CaScPd2As2 (P-3m1)

CaScPd2As2 was modelled from CaLaPd2As2 (P-3m1) by replacing La by Sc.

Structure relaxed by PBEsol in the program VASP. Relaxed separately: the machine-learned potential PET-OMat-S and r2SCAN (VASP).

Computing times, on virtual CPUs of a shared Intel Xeon server
Method | k-points | One run
PBEsol (VASP) | 10×10×5 | 80 s on 1 CPU
TM (VASP) | 10×10×5 | 5.6 min on 8 CPUs
r2SCAN (VASP) | 10×10×5 | 90 s on 4 CPUs
RPA@r2SCAN (VASP) | n/a | 90 min on 16 CPUs
PET-OMat-S | n/a | under 1 s on 1 CPU
One run is the wall time to compute the 6-atom cell from scratch, at fixed geometry with those k-points, plus any analysis of its bands, orbitals and charges, which differs between methods. The RPA's time for a cell covers about twenty starts of its program, on the primitive cell and several k-meshes, which count as one run.

A machine-learned potential finds that this structure, once disturbed, distorts and gains at least 14 meV per atom. The density of states is a broadened average over interpolated bands, and can be 20% or more from the value at the Fermi level itself.

data_CaScPd2As2
_symmetry_space_group_name_H-M 'P-3m1'
_symmetry_Int_Tables_number 164
_cell_length_a 4.325
_cell_length_b 4.325
_cell_length_c 6.885
_cell_angle_alpha 90
_cell_angle_beta 90
_cell_angle_gamma 120
loop_
_atom_site_label
_atom_site_fract_x
_atom_site_fract_y
_atom_site_fract_z
Ca1 0 0 0
As1 0.6667 0.3333 0.2682
Pd1 0.3333 0.6667 0.3164
Sc1 0 0 0.5

Formation energy (eV/atom): PBEsol gives −1.017, PET-OMat-S gives −0.982, r2SCAN gives −1.091
Volume per atom (Å³): PBEsol gives 18.59, PET-OMat-S gives 19.50, r2SCAN gives 19.18
Bulk modulus (GPa): PET-OMat-S gives 81
Density of states at E_F (states/eV per atom): PBEsol gives 0.35, r2SCAN gives 0.40

It has no band gap in PBEsol, and the states at the Fermi level are mainly Pd d and As p.

At 0 K, PET-OMat-S finds it unstable, with imaginary vibration at the zone centre (down to 62i cm⁻¹). The RPA's numerical error is about 5 meV per atom in a crystal with a clear gap and 15 in one without, or at times three times that, so it doesn't resolve smaller differences. In RPA@r2SCAN (VASP), at the PBEsol geometry and so with some strain energy, this crystal's formation energy from the elements is −1.034 eV/atom.